Relaxed structures: Sc2PtPd

In Sc2PtPd, every Pt atom was replaced by Cu, Zn or Rh. Each began in the structure of Sc2PtPd, and the atoms and the lattice relaxed within its symmetry.

Sc2PtPd (Fm-3m), relaxed in SG4 (VASP):
{"group": "Fm-3m", "cell": {"a": 6.53}, "sites": [["Pd", "4a", 0, 0, 0], ["Pt", "4b", 0, 0, 0.5], ["Sc", "8c", 0.25, 0.25, 0.25]]}

Sc2PtPd (Fm-3m), relaxed in LDA (Quantum ESPRESSO):
{"group": "Fm-3m", "cell": {"a": 6.45}, "sites": [["Pd", "4a", 0, 0, 0], ["Pt", "4b", 0, 0, 0.5], ["Sc", "8c", 0.25, 0.25, 0.25]]}

Sc2PtPd (Fm-3m), relaxed in SCAN (VASP):
{"group": "Fm-3m", "cell": {"a": 6.535}, "sites": [["Pd", "4a", 0, 0, 0], ["Pt", "4b", 0, 0, 0.5], ["Sc", "8c", 0.25, 0.25, 0.25]]}

Sc2PtPd (Fm-3m), relaxed in HSE06 (our DFT code):
{"group": "Fm-3m", "cell": {"a": 6.579}, "sites": [["Pd", "4a", 0, 0, 0], ["Pt", "4b", 0, 0, 0.5], ["Sc", "8c", 0.25, 0.25, 0.25]]}

Sc2CuPd (Fm-3m), relaxed in SCAN (VASP):
{"group": "Fm-3m", "cell": {"a": 6.512}, "sites": [["Cu", "4b", 0, 0, 0.5], ["Pd", "4a", 0, 0, 0], ["Sc", "8c", 0.25, 0.25, 0.25]]}

Sc2ZnPd (Fm-3m), relaxed in r2SCAN (our DFT code):
{"group": "Fm-3m", "cell": {"a": 6.626}, "sites": [["Pd", "4a", 0, 0, 0], ["Sc", "8c", 0.25, 0.25, 0.25], ["Zn", "4b", 0, 0, 0.5]]}

Sc2ZnPd (Fm-3m), relaxed in LDA (Quantum ESPRESSO):
{"group": "Fm-3m", "cell": {"a": 6.484}, "sites": [["Pd", "4a", 0, 0, 0], ["Sc", "8c", 0.25, 0.25, 0.25], ["Zn", "4b", 0, 0, 0.5]]}

Sc2ZnPd (Fm-3m), relaxed in SCAN (VASP):
{"group": "Fm-3m", "cell": {"a": 6.603}, "sites": [["Pd", "4a", 0, 0, 0], ["Sc", "8c", 0.25, 0.25, 0.25], ["Zn", "4b", 0, 0, 0.5]]}

Sc2ZnPd (Fm-3m), relaxed in HSE06 (our DFT code):
{"group": "Fm-3m", "cell": {"a": 6.656}, "sites": [["Pd", "4a", 0, 0, 0], ["Sc", "8c", 0.25, 0.25, 0.25], ["Zn", "4b", 0, 0, 0.5]]}

Sc2RhPd (Fm-3m), relaxed in r2SCAN (our DFT code):
{"group": "Fm-3m", "cell": {"a": 6.504}, "sites": [["Pd", "4a", 0, 0, 0], ["Rh", "4b", 0, 0, 0.5], ["Sc", "8c", 0.25, 0.25, 0.25]]}

Sc2RhPd (Fm-3m), relaxed in PBEsol (our DFT code):
{"group": "Fm-3m", "cell": {"a": 6.453}, "sites": [["Pd", "4a", 0, 0, 0], ["Rh", "4b", 0, 0, 0.5], ["Sc", "8c", 0.25, 0.25, 0.25]]}

Sc2RhPd (Fm-3m), relaxed in SG4 (VASP):
{"group": "Fm-3m", "cell": {"a": 6.463}, "sites": [["Pd", "4a", 0, 0, 0], ["Rh", "4b", 0, 0, 0.5], ["Sc", "8c", 0.25, 0.25, 0.25]]}

Sc2RhPd (Fm-3m), relaxed in LDA (Quantum ESPRESSO):
{"group": "Fm-3m", "cell": {"a": 6.382}, "sites": [["Pd", "4a", 0, 0, 0], ["Rh", "4b", 0, 0, 0.5], ["Sc", "8c", 0.25, 0.25, 0.25]]}

Sc2RhPd (Fm-3m), relaxed in SCAN (VASP):
{"group": "Fm-3m", "cell": {"a": 6.479}, "sites": [["Pd", "4a", 0, 0, 0], ["Rh", "4b", 0, 0, 0.5], ["Sc", "8c", 0.25, 0.25, 0.25]]}

Sc2RhPd (Fm-3m), relaxed in HSE06 (our DFT code):
{"group": "Fm-3m", "cell": {"a": 6.509}, "sites": [["Pd", "4a", 0, 0, 0], ["Rh", "4b", 0, 0, 0.5], ["Sc", "8c", 0.25, 0.25, 0.25]]}

Sc2CuPd (Fm-3m), held on the lattice of Sc2PtPd, relaxed in r2SCAN (our DFT code):
{"group": "Fm-3m", "cell": {"a": 6.573}, "sites": [["Cu", "4b", 0, 0, 0.5], ["Pd", "4a", 0, 0, 0], ["Sc", "8c", 0.25, 0.25, 0.25]]}

Sc2CuPd (Fm-3m), held on the lattice of Sc2PtPd, relaxed in PBEsol (our DFT code):
{"group": "Fm-3m", "cell": {"a": 6.522}, "sites": [["Cu", "4b", 0, 0, 0.5], ["Pd", "4a", 0, 0, 0], ["Sc", "8c", 0.25, 0.25, 0.25]]}

Sc2CuPd (Fm-3m), held on the lattice of Sc2PtPd, relaxed in LDA (Quantum ESPRESSO):
{"group": "Fm-3m", "cell": {"a": 6.45}, "sites": [["Cu", "4b", 0, 0, 0.5], ["Pd", "4a", 0, 0, 0], ["Sc", "8c", 0.25, 0.25, 0.25]]}

Sc2CuPd (Fm-3m), held on the lattice of Sc2PtPd, relaxed in SCAN (VASP):
{"group": "Fm-3m", "cell": {"a": 6.535}, "sites": [["Cu", "4b", 0, 0, 0.5], ["Pd", "4a", 0, 0, 0], ["Sc", "8c", 0.25, 0.25, 0.25]]}

Sc2CuPd (Fm-3m), held on the lattice of Sc2PtPd, relaxed in HSE06 (our DFT code):
{"group": "Fm-3m", "cell": {"a": 6.579}, "sites": [["Cu", "4b", 0, 0, 0.5], ["Pd", "4a", 0, 0, 0], ["Sc", "8c", 0.25, 0.25, 0.25]]}
